Relaxed structures: HfSeH2

A uniaxial stress strained HfSeH2 along [100]. Positive strain is tensile. Indices refer to the conventional cell of the ordered crystal (Pmn21). The atoms and the rest of the lattice relaxed, so that the only stress is the imposed one.

HfSeH2 (Pmn21), relaxed in PBEsol (our DFT code):
{"group": "Pmn2_1", "cell": {"a": 3.446, "b": 4.948, "c": 5.433}, "sites": [["H", "2a", 0, 0.1022, 0.3704], ["H", "2a", 0, 0.8685, 0.6886], ["Hf", "2a", 0, 0.1115, 0.998], ["Se", "2a", 0, 0.6228, 0.2031]]}

HfSeH2 (Pmn21), relaxed in r2SCAN+SOC (our DFT code):
{"group": "Pmn2_1", "cell": {"a": 3.483, "b": 5.0, "c": 5.49}, "sites": [["H", "2a", 0, 0.0993, 0.3665], ["H", "2a", 0, 0.878, 0.6852], ["Hf", "2a", 0, 0.1113, 0.0014], ["Se", "2a", 0, 0.6253, 0.2069]]}

HfSeH2 (Pmn21), relaxed in HSE06 (VASP):
{"group": "Pmn2_1", "cell": {"a": 3.466, "b": 4.964, "c": 5.462}, "sites": [["H", "2a", 0, 0.1009, 0.3677], ["H", "2a", 0, 0.8733, 0.6861], ["Hf", "2a", 0, 0.1116, 0.0003], ["Se", "2a", 0, 0.6252, 0.206]]}

HfSeH2 (Pmn21), -2% uniaxial strain along [100], relaxed in r2SCAN (our DFT code):
{"group": "Pmn2_1", "cell": {"a": 3.416, "b": 5.005, "c": 5.526}, "sites": [["H", "2a", 0, 0.0995, 0.3667], ["H", "2a", 0, 0.8769, 0.6867], ["Hf", "2a", 0, 0.1114, 0.001], ["Se", "2a", 0, 0.6252, 0.2057]]}

HfSeH2 (Pmn21), -2% uniaxial strain along [100], relaxed in PBEsol (our DFT code):
{"group": "Pmn2_1", "cell": {"a": 3.377, "b": 4.952, "c": 5.467}, "sites": [["H", "2a", 0, 0.1032, 0.3699], ["H", "2a", 0, 0.8676, 0.6908], ["Hf", "2a", 0, 0.1118, 0.9978], ["Se", "2a", 0, 0.6229, 0.2016]]}

HfSeH2 (Pmn21), -2% uniaxial strain along [100], relaxed in r2SCAN+SOC (our DFT code):
{"group": "Pmn2_1", "cell": {"a": 3.414, "b": 5.004, "c": 5.522}, "sites": [["H", "2a", 0, 0.0995, 0.3667], ["H", "2a", 0, 0.8769, 0.6867], ["Hf", "2a", 0, 0.1113, 0.001], ["Se", "2a", 0, 0.6252, 0.2057]]}

HfSeH2 (Pmn21), -2% uniaxial strain along [100], relaxed in HSE06 (VASP):
{"group": "Pmn2_1", "cell": {"a": 3.397, "b": 4.969, "c": 5.492}, "sites": [["H", "2a", 0, 0.1014, 0.3677], ["H", "2a", 0, 0.8721, 0.6877], ["Hf", "2a", 0, 0.1116, 0], ["Se", "2a", 0, 0.6251, 0.2047]]}

HfSeH2 (Pmn21), -1% uniaxial strain along [100], relaxed in r2SCAN (our DFT code):
{"group": "Pmn2_1", "cell": {"a": 3.451, "b": 5.003, "c": 5.509}, "sites": [["H", "2a", 0, 0.0993, 0.3667], ["H", "2a", 0, 0.8775, 0.686], ["Hf", "2a", 0, 0.1114, 0.0012], ["Se", "2a", 0, 0.6253, 0.2063]]}

HfSeH2 (Pmn21), -1% uniaxial strain along [100], relaxed in PBEsol (our DFT code):
{"group": "Pmn2_1", "cell": {"a": 3.411, "b": 4.95, "c": 5.451}, "sites": [["H", "2a", 0, 0.1028, 0.3701], ["H", "2a", 0, 0.8683, 0.6897], ["Hf", "2a", 0, 0.1116, 0.9979], ["Se", "2a", 0, 0.6229, 0.2024]]}

HfSeH2 (Pmn21), -1% uniaxial strain along [100], relaxed in r2SCAN+SOC (our DFT code):
{"group": "Pmn2_1", "cell": {"a": 3.449, "b": 5.002, "c": 5.505}, "sites": [["H", "2a", 0, 0.0994, 0.3666], ["H", "2a", 0, 0.8774, 0.6859], ["Hf", "2a", 0, 0.1112, 0.0012], ["Se", "2a", 0, 0.6252, 0.2063]]}

HfSeH2 (Pmn21), -1% uniaxial strain along [100], relaxed in HSE06 (VASP):
{"group": "Pmn2_1", "cell": {"a": 3.431, "b": 4.967, "c": 5.476}, "sites": [["H", "2a", 0, 0.1011, 0.3676], ["H", "2a", 0, 0.8726, 0.6869], ["Hf", "2a", 0, 0.1116, 0.0002], ["Se", "2a", 0, 0.6251, 0.2054]]}

HfSeH2 (Pmn21), +1% uniaxial strain along [100], relaxed in r2SCAN (our DFT code):
{"group": "Pmn2_1", "cell": {"a": 3.521, "b": 4.999, "c": 5.478}, "sites": [["H", "2a", 0, 0.0993, 0.3665], ["H", "2a", 0, 0.8785, 0.6846], ["Hf", "2a", 0, 0.1115, 0.0015], ["Se", "2a", 0, 0.6254, 0.2074]]}

HfSeH2 (Pmn21), +1% uniaxial strain along [100], relaxed in PBEsol (our DFT code):
{"group": "Pmn2_1", "cell": {"a": 3.48, "b": 4.946, "c": 5.417}, "sites": [["H", "2a", 0, 0.1018, 0.3706], ["H", "2a", 0, 0.869, 0.6876], ["Hf", "2a", 0, 0.1114, 0.9981], ["Se", "2a", 0, 0.6228, 0.2038]]}

HfSeH2 (Pmn21), +1% uniaxial strain along [100], relaxed in r2SCAN+SOC (our DFT code):
{"group": "Pmn2_1", "cell": {"a": 3.518, "b": 4.998, "c": 5.474}, "sites": [["H", "2a", 0, 0.0992, 0.3665], ["H", "2a", 0, 0.8786, 0.6846], ["Hf", "2a", 0, 0.1113, 0.0015], ["Se", "2a", 0, 0.6253, 0.2074]]}

HfSeH2 (Pmn21), +1% uniaxial strain along [100], relaxed in HSE06 (VASP):
{"group": "Pmn2_1", "cell": {"a": 3.501, "b": 4.962, "c": 5.446}, "sites": [["H", "2a", 0, 0.1008, 0.3677], ["H", "2a", 0, 0.8739, 0.6854], ["Hf", "2a", 0, 0.1116, 0.0005], ["Se", "2a", 0, 0.6253, 0.2065]]}

HfSeH2 (Pmn21), +2% uniaxial strain along [100], relaxed in r2SCAN (our DFT code):
{"group": "Pmn2_1", "cell": {"a": 3.555, "b": 4.996, "c": 5.463}, "sites": [["H", "2a", 0, 0.0993, 0.3664], ["H", "2a", 0, 0.8791, 0.6841], ["Hf", "2a", 0, 0.1116, 0.0016], ["Se", "2a", 0, 0.6255, 0.208]]}

HfSeH2 (Pmn21), +2% uniaxial strain along [100], relaxed in PBEsol (our DFT code):
{"group": "Pmn2_1", "cell": {"a": 3.515, "b": 4.944, "c": 5.402}, "sites": [["H", "2a", 0, 0.1015, 0.3708], ["H", "2a", 0, 0.8695, 0.6867], ["Hf", "2a", 0, 0.1114, 0.9981], ["Se", "2a", 0, 0.6228, 0.2045]]}

HfSeH2 (Pmn21), +2% uniaxial strain along [100], relaxed in r2SCAN+SOC (our DFT code):
{"group": "Pmn2_1", "cell": {"a": 3.553, "b": 4.996, "c": 5.459}, "sites": [["H", "2a", 0, 0.0992, 0.3664], ["H", "2a", 0, 0.879, 0.6841], ["Hf", "2a", 0, 0.1114, 0.0016], ["Se", "2a", 0, 0.6254, 0.2079]]}

HfSeH2 (Pmn21), +2% uniaxial strain along [100], relaxed in HSE06 (VASP):
{"group": "Pmn2_1", "cell": {"a": 3.535, "b": 4.96, "c": 5.432}, "sites": [["H", "2a", 0, 0.1007, 0.3677], ["H", "2a", 0, 0.8744, 0.6847], ["Hf", "2a", 0, 0.1117, 0.0006], ["Se", "2a", 0, 0.6254, 0.2071]]}

HfSeH2 (Pmn21), +2% uniaxial strain along [100], other dimensions held, relaxed in r2SCAN (our DFT code):
{"group": "Pmn2_1", "cell": {"a": 3.555, "b": 5.001, "c": 5.493}, "sites": [["H", "2a", 0, 0.0994, 0.3658], ["H", "2a", 0, 0.88, 0.6837], ["Hf", "2a", 0, 0.1115, 0.002], ["Se", "2a", 0, 0.6258, 0.2085]]}

HfSeH2 (Pmn21), +2% uniaxial strain along [100], other dimensions held, relaxed in PBEsol (our DFT code):
{"group": "Pmn2_1", "cell": {"a": 3.515, "b": 4.948, "c": 5.433}, "sites": [["H", "2a", 0, 0.1015, 0.3701], ["H", "2a", 0, 0.8708, 0.6865], ["Hf", "2a", 0, 0.1113, 0.9985], ["Se", "2a", 0, 0.6231, 0.205]]}

HfSeH2 (Pmn21), +2% uniaxial strain along [100], other dimensions held, relaxed in r2SCAN+SOC (our DFT code):
{"group": "Pmn2_1", "cell": {"a": 3.553, "b": 5.0, "c": 5.49}, "sites": [["H", "2a", 0, 0.0994, 0.3658], ["H", "2a", 0, 0.88, 0.6838], ["Hf", "2a", 0, 0.1113, 0.002], ["Se", "2a", 0, 0.6258, 0.2085]]}

HfSeH2 (Pmn21), +2% uniaxial strain along [100], other dimensions held, relaxed in HSE06 (VASP):
{"group": "Pmn2_1", "cell": {"a": 3.535, "b": 4.964, "c": 5.462}, "sites": [["H", "2a", 0, 0.1008, 0.3671], ["H", "2a", 0, 0.8755, 0.6844], ["Hf", "2a", 0, 0.1116, 0.001], ["Se", "2a", 0, 0.6257, 0.2077]]}
